Crystal record: C6H12Cl2HgN4Se3 (P-1)

C6H12Cl2HgN4Se3 was built from C6H12Cl2HgN4O3 (P-1) by replacing O by Se.

Structure relaxed by HSE06+D3 in the program VASP. Relaxed separately: r2SCAN+D3(BJ) (our DFT code).

Computing times, on virtual CPUs of a shared Intel Xeon server
Method | k-points | One run
HSE06+D3 (VASP) | 2×2×2 | not given
r2SCAN+D3(BJ) (our DFT code) | 3×3×2 | 4.5 min on 2 CPUs
r2SCAN+rVV10 (our DFT code) | 3×3×2 | 64 s on 4 CPUs
DD-r2SCANH (our DFT code) | 2×2×1 | 2.1 min on 4 CPUs
One run is the wall time to compute the 56-atom cell from scratch, at fixed geometry with those k-points, plus any analysis of its bands, orbitals and charges, which differs between methods. One run of DD-r2SCANH (our DFT code) leaves out the run for its permittivity. Semilocal runs correct the energies, forces and stresses of HSE06+D3 (VASP) for a coarse k-mesh, and a single run's time leaves them out.

An atom moved by 1.4 Å as the cell relaxed, so its bonds may not be those that it was built with. The cell's proportions changed by 42% as it relaxed. Spin-orbit coupling is left out of the properties listed below, though the crystal holds Hg. The formation energy's elemental references include diamond-cubic C. HSE06+D3 (VASP): In tests on layered crystals, this functional mostly had a layer's own lattice within 1%, but put the layers 2 to 3% too far apart. The HSE06+D3 k-mesh is coarse, which can put its gap about 0.05 eV off.

Property | HSE06+D3 | r2SCAN+D3(BJ)
Band gap (eV) | 3.27 | 2.35
Formation energy (eV/atom) | n/a | −0.167
Volume per atom (Å³) | 13.67 | 13.17
Harmonic-mean electron mass (m_e) | n/a | 1.401

In HSE06+D3 the gap is indirect; the valence edge is mainly Se p. The hybrid DD-r2SCANH in our DFT code disagrees on the band gap, giving 4.55 eV. Local-orbital vdW-DF in the program SIESTA disagrees on the harmonic-mean electron mass, giving 1.848 m_e. The machine-learned potential SevenNet-0+D3(BJ) has no result, as it relaxes the crystal to another structure.

The crystal is triclinic (P-1). Its primitive cell in POSCAR format:
C6H12Cl2HgN4Se3
1.0
8.1113 0.8912 -0.6238
4.6033 8.4626 0.4965
1.4592 2.5938 12.0053
H C N Se Cl Hg
24 12 8 6 4 2
Direct
0.9354 0.4036 0.1801
0.0646 0.5964 0.8199
0.9402 0.4527 0.3059
0.0598 0.5473 0.6941
0.4897 0.1066 0.3675
0.5103 0.8934 0.6325
0.3365 0.0331 0.4154
0.6635 0.9669 0.5846
0.2663 0.4525 0.2159
0.7337 0.5475 0.7841
0.1698 0.4212 0.1097
0.8302 0.5788 0.8903
0.6825 0.4504 0.3481
0.3175 0.5496 0.6519
0.682 0.2651 0.3968
0.318 0.7349 0.6032
0.126 0.1373 0.5423
0.874 0.8627 0.4577
0.0993 0.2945 0.5947
0.9007 0.7055 0.4053
0.5103 0.4417 0.1309
0.4897 0.5583 0.8691
0.702 0.2648 0.089
0.298 0.7352 0.911
0.004 0.3438 0.269
0.996 0.6562 0.731
0.3369 0.151 0.3807
0.6631 0.849 0.6193
0.2747 0.3507 0.1878
0.7253 0.6493 0.8122
0.9301 0.232 0.3261
0.0699 0.768 0.6739
0.2679 0.2534 0.4652
0.7321 0.7466 0.5348
0.4783 0.2422 0.1524
0.5217 0.7578 0.8476
0.217 0.2494 0.2694
0.783 0.7506 0.7306
0.759 0.3176 0.3637
0.241 0.6824 0.6363
0.1602 0.2244 0.5393
0.8398 0.7756 0.4607
0.5696 0.3199 0.1223
0.4304 0.6801 0.8777
0.0626 0.9975 0.3394
0.9374 0.0025 0.6606
0.3251 0.411 0.4606
0.6749 0.589 0.5394
0.5963 0.0166 0.1462
0.4037 0.9834 0.8538
0.4593 0.6745 0.1734
0.5407 0.3255 0.8266
0.9823 0.2434 0.0195
0.0177 0.7566 0.9805
0.2868 0.9985 0.1583
0.7132 0.0015 0.8417